Relaxed structures: Cs2Co3S4

In Cs2Co3S4, one Cs atom in 8 was replaced by K or Rb. All runs used one cell of 36 atoms, in which the atoms and the lattice relaxed.

Cs2Co3S4 (C2/m), spin-polarized, relaxed in HSE06:
{"group": "C2/m", "cell": {"a": 12.862, "b": 14.046, "c": 5.83, "beta": 116.95}, "sites": [["Co", "4g", 0, 0.25, 0], ["Co", "8j", 0.2303, 0.25, 0.7303], ["Cs", "4i", 0.1215, 0, 0.3865], ["Cs", "4i", 0.1215, 0.5, 0.8564], ["S", "8j", 0.133, 0.3408, 0.3538], ["S", "8j", 0.1331, 0.1592, 0.9124]]}

Cs2Co3S4 (started in C2/m), spin-polarized, relaxed in PBEsol (doubtful: it relaxed to a cell whose proportions differ from the given one's by over 8%):
{"group": "Ibam", "cell": {"a": 5.27, "b": 10.586, "c": 13.322}, "sites": [["Co", "4a", 0, 0, 0.25], ["Co", "8g", 0, 0.246, 0.25], ["Cs", "8j", 0.249, 0.3752, 0.5], ["S", "16k", 0.2469, 0.376, 0.1692]]}

Cs2Co3S4 (C2/m), spin-polarized, relaxed in r2SCAN:
{"group": "C2/m", "cell": {"a": 12.676, "b": 13.974, "c": 5.648, "beta": 116.46}, "sites": [["Co", "4g", 0, 0.25, 0], ["Co", "8j", 0.2331, 0.25, 0.733], ["Cs", "4i", 0.122, 0, 0.8585], ["Cs", "4i", 0.122, 0.5, 0.3855], ["S", "8j", 0.1308, 0.1602, 0.3567], ["S", "8j", 0.1308, 0.3398, 0.9049]]}

K substituting for Cs in Cs2Co3S4 (C2/m), 1 in 8, spin-polarized, relaxed in HSE06:
36
Lattice="-2.9132 5.7141 6.9872 2.9132 -5.7141 6.9872 11.6347 -0.0089 0" pbc="T T T"
S 1.298 -1.487 2.222
S 7.075 -1.537 2.187
S 4.515 1.497 2.217
S 10.352 1.526 2.228
Co 2.917 -2.608 3.487
Co 8.708 -2.643 3.482
Co -0.001 0.024 3.509
Co 5.814 -0.013 3.485
Co 2.898 2.617 3.502
Co 8.728 2.642 3.502
S 4.545 -1.528 4.781
S 10.334 -1.521 4.754
S 7.101 1.514 4.762
S 1.27 1.556 4.813
Cs 4.506 -4.372 6.987
Cs 10.253 -4.333 6.987
Cs 1.543 -1.396 6.987
Cs 7.365 -1.397 6.987
Cs 4.293 1.354 6.987
Cs 10.077 1.398 6.987
K 1.468 4.18 6.987
Cs 7.179 4.338 6.987
S 4.545 -1.528 9.194
S 10.334 -1.521 9.22
S 7.101 1.514 9.213
S 1.27 1.556 9.162
Co 2.917 -2.608 10.487
Co 8.708 -2.643 10.492
Co -0.001 0.024 10.465
Co 5.814 -0.013 10.49
Co 2.898 2.617 10.473
Co 8.728 2.642 10.473
S 10.352 1.526 11.746
S 1.298 -1.487 11.752
S 7.075 -1.537 11.788
S 4.515 1.497 11.757

K substituting for Cs in Cs2Co3S4 (C2/m), 1 in 8, spin-polarized, relaxed in PBEsol (doubtful: it relaxed to a cell whose proportions differ from the given one's by over 8%):
36
Lattice="-2.6358 5.2865 6.609 2.6358 -5.2865 6.609 10.527 -0.0081 0" pbc="T T T"
S 1.344 -1.292 2.208
S 6.586 -1.328 2.19
S 3.922 1.303 2.217
S 9.201 1.318 2.25
Co 5.265 -2.61 3.29
Co 10.534 -2.597 3.288
Co 0.007 0.009 3.31
Co 5.26 -0.011 3.273
Co 0.002 2.61 3.336
Co 5.254 2.593 3.309
S 3.935 -1.316 4.361
S 9.193 -1.315 4.368
S 1.329 1.32 4.419
S 6.594 1.295 4.36
Cs 3.959 -3.966 6.609
Cs 9.215 -3.974 6.609
Cs 1.323 -1.323 6.609
Cs 6.584 -1.325 6.609
Cs 3.951 1.298 6.609
Cs 9.192 1.307 6.609
K 1.315 3.921 6.609
Cs 6.571 3.968 6.609
S 9.193 -1.315 8.85
S 1.329 1.32 8.799
S 3.935 -1.316 8.857
S 6.594 1.295 8.858
Co 5.265 -2.61 9.928
Co 10.534 -2.597 9.93
Co 0.007 0.009 9.908
Co 5.26 -0.011 9.945
Co 0.002 2.61 9.882
Co 5.254 2.593 9.909
S 1.344 -1.292 11.01
S 6.586 -1.328 11.028
S 3.922 1.303 11.001
S 9.201 1.318 10.968

K substituting for Cs in Cs2Co3S4 (C2/m), 1 in 8, spin-polarized, relaxed in r2SCAN:
36
Lattice="-2.8157 5.6589 6.9507 2.8157 -5.6589 6.9507 11.2458 -0.0085 0" pbc="T T T"
S 6.857 -1.497 2.18
S 1.305 -1.449 2.212
S 4.328 1.453 2.213
S 9.978 1.481 2.226
Co 8.408 -2.652 3.465
Co 2.828 -2.625 3.472
Co 0.011 0.018 3.481
Co 5.615 -0.013 3.462
Co 2.805 2.624 3.484
Co 8.455 2.651 3.494
S 4.361 -1.486 4.743
S 9.963 -1.484 4.707
S 6.895 1.475 4.719
S 1.262 1.508 4.772
Cs 4.324 -4.304 6.951
Cs 9.909 -4.286 6.951
Cs 1.477 -1.386 6.951
Cs 7.11 -1.389 6.951
Cs 4.15 1.358 6.951
Cs 9.751 1.382 6.951
K 1.368 4.19 6.951
Cs 6.949 4.282 6.951
S 1.262 1.508 9.129
S 4.361 -1.486 9.158
S 9.963 -1.484 9.195
S 6.895 1.475 9.183
Co 8.408 -2.652 10.437
Co 2.828 -2.625 10.429
Co 0.011 0.018 10.42
Co 5.615 -0.013 10.439
Co 2.805 2.624 10.418
Co 8.455 2.651 10.408
S 6.857 -1.497 11.722
S 1.305 -1.449 11.689
S 4.328 1.453 11.689
S 9.978 1.481 11.675

Rb substituting for Cs in Cs2Co3S4 (C2/m), 1 in 8, spin-polarized, relaxed in HSE06:
36
Lattice="-2.9103 5.7199 6.9988 2.9103 -5.7199 6.9988 11.6327 -0.0041 0" pbc="T T T"
S 1.294 -1.502 2.221
S 7.085 -1.534 2.208
S 4.521 1.503 2.223
S 10.351 1.527 2.226
Co 2.914 -2.619 3.494
Co 8.717 -2.643 3.494
Co 0.001 0.013 3.505
Co 5.817 -0.009 3.494
Co 2.904 2.622 3.507
Co 8.73 2.641 3.508
S 4.543 -1.526 4.784
S 10.339 -1.52 4.761
S 1.272 1.541 4.802
S 7.102 1.517 4.768
Cs 4.477 -4.351 6.999
Cs 10.26 -4.334 6.999
Cs 1.541 -1.393 6.999
Cs 7.362 -1.395 6.999
Cs 4.278 1.374 6.999
Cs 10.082 1.393 6.999
Rb 1.394 4.28 6.999
Cs 7.179 4.334 6.999
S 4.543 -1.526 9.213
S 10.339 -1.52 9.236
S 1.272 1.541 9.195
S 7.102 1.517 9.23
Co 2.914 -2.619 10.504
Co 8.717 -2.643 10.503
Co 0.001 0.013 10.492
Co 5.817 -0.009 10.503
Co 2.904 2.622 10.49
Co 8.73 2.641 10.489
S 1.294 -1.502 11.776
S 7.085 -1.534 11.79
S 4.521 1.503 11.775
S 10.351 1.527 11.771

Rb substituting for Cs in Cs2Co3S4 (C2/m), 1 in 8, spin-polarized, relaxed in PBEsol (doubtful: it relaxed to a cell whose proportions differ from the given one's by over 8%):
36
Lattice="-2.6358 5.289 6.6272 2.6358 -5.289 6.6272 10.5341 -0.0046 0" pbc="T T T"
S 1.34 -1.301 2.225
S 6.594 -1.322 2.215
S 3.929 1.307 2.229
S 9.205 1.316 2.251
Co 5.268 -2.608 3.305
Co 10.538 -2.6 3.304
Co 0.004 0.005 3.316
Co 5.265 -0.007 3.295
Co 0.001 2.607 3.332
Co 5.261 2.597 3.316
S 3.936 -1.315 4.377
S 9.2 -1.314 4.382
S 1.332 1.316 4.412
S 6.599 1.302 4.377
Cs 3.959 -3.968 6.627
Cs 9.222 -3.973 6.627
Cs 1.323 -1.322 6.627
Cs 6.588 -1.323 6.627
Cs 3.949 1.308 6.627
Cs 9.204 1.312 6.627
Rb 1.311 3.952 6.627
Cs 6.577 3.969 6.627
S 1.332 1.316 8.843
S 3.936 -1.315 8.877
S 9.2 -1.314 8.873
S 6.599 1.302 8.878
Co 5.268 -2.608 9.949
Co 0.004 0.005 9.938
Co 0.001 2.607 9.922
Co 5.261 2.597 9.939
Co 10.538 -2.6 9.951
Co 5.265 -0.007 9.96
S 1.34 -1.301 11.03
S 6.594 -1.322 11.04
S 3.929 1.307 11.025
S 9.205 1.316 11.004

Rb substituting for Cs in Cs2Co3S4 (C2/m), 1 in 8, spin-polarized, relaxed in r2SCAN:
36
Lattice="-2.8202 5.6647 6.9641 2.8202 -5.6647 6.9641 11.2689 -0.0059 0" pbc="T T T"
S 1.296 -1.463 2.222
S 6.887 -1.493 2.205
S 4.346 1.462 2.219
S 9.998 1.481 2.229
Co 8.436 -2.652 3.478
Co 2.828 -2.633 3.481
Co 0.007 0.011 3.485
Co 5.63 -0.009 3.474
Co 2.814 2.631 3.486
Co 8.466 2.647 3.494
S 4.367 -1.486 4.746
S 9.989 -1.487 4.723
S 6.908 1.478 4.73
S 1.267 1.498 4.762
Cs 4.319 -4.298 6.964
Cs 9.934 -4.289 6.964
Cs 1.482 -1.385 6.964
Cs 7.123 -1.387 6.964
Cs 4.152 1.37 6.964
Cs 9.778 1.382 6.964
Rb 1.343 4.252 6.964
Cs 6.964 4.283 6.964
S 4.367 -1.486 9.183
S 9.989 -1.487 9.206
S 1.267 1.498 9.166
S 6.908 1.478 9.198
Co 8.436 -2.652 10.45
Co 2.828 -2.633 10.447
Co 0.007 0.011 10.443
Co 2.814 2.631 10.442
Co 8.466 2.647 10.434
Co 5.63 -0.009 10.454
S 1.296 -1.463 11.706
S 6.887 -1.493 11.723
S 4.346 1.462 11.709
S 9.998 1.481 11.699
